Relaxed structures: WReS4

Hydrostatic pressure was applied to WReS4. The atoms and the lattice relaxed at each pressure.

WReS4 (P-6m2), spin-polarized, unstable to distortion according to a learned potential, relaxed in rev-vdW-DF2 (VASP):
{"group": "P-6m2", "cell": {"a": 3.181, "c": 12.206}, "sites": [["Re", "1d", "1/3", "2/3", 0.5], ["S", "2g", 0, 0, 0.3732], ["S", "2h", "1/3", "2/3", 0.1291], ["W", "1a", 0, 0, 0]]}

WReS4 (P-6m2), at 2 GPa, spin-polarized, relaxed in rev-vdW-DF2 (VASP):
{"group": "P-6m2", "cell": {"a": 3.145, "c": 11.972}, "sites": [["Re", "1d", "1/3", "2/3", 0.5], ["S", "2g", 0, 0, 0.3685], ["S", "2h", "1/3", "2/3", 0.1324], ["W", "1a", 0, 0, 0]]}

WReS4 (P-6m2), at 4 GPa, spin-polarized, relaxed in rev-vdW-DF2 (VASP):
{"group": "P-6m2", "cell": {"a": 3.122, "c": 11.805}, "sites": [["Re", "1d", "1/3", "2/3", 0.5], ["S", "2g", 0, 0, 0.3656], ["S", "2h", "1/3", "2/3", 0.1347], ["W", "1a", 0, 0, 0]]}

WReS4 (P-6m2), at 6 GPa, spin-polarized, relaxed in rev-vdW-DF2 (VASP):
{"group": "P-6m2", "cell": {"a": 3.104, "c": 11.673}, "sites": [["Re", "1d", "1/3", "2/3", 0.5], ["S", "2g", 0, 0, 0.3635], ["S", "2h", "1/3", "2/3", 0.1365], ["W", "1a", 0, 0, 0]]}
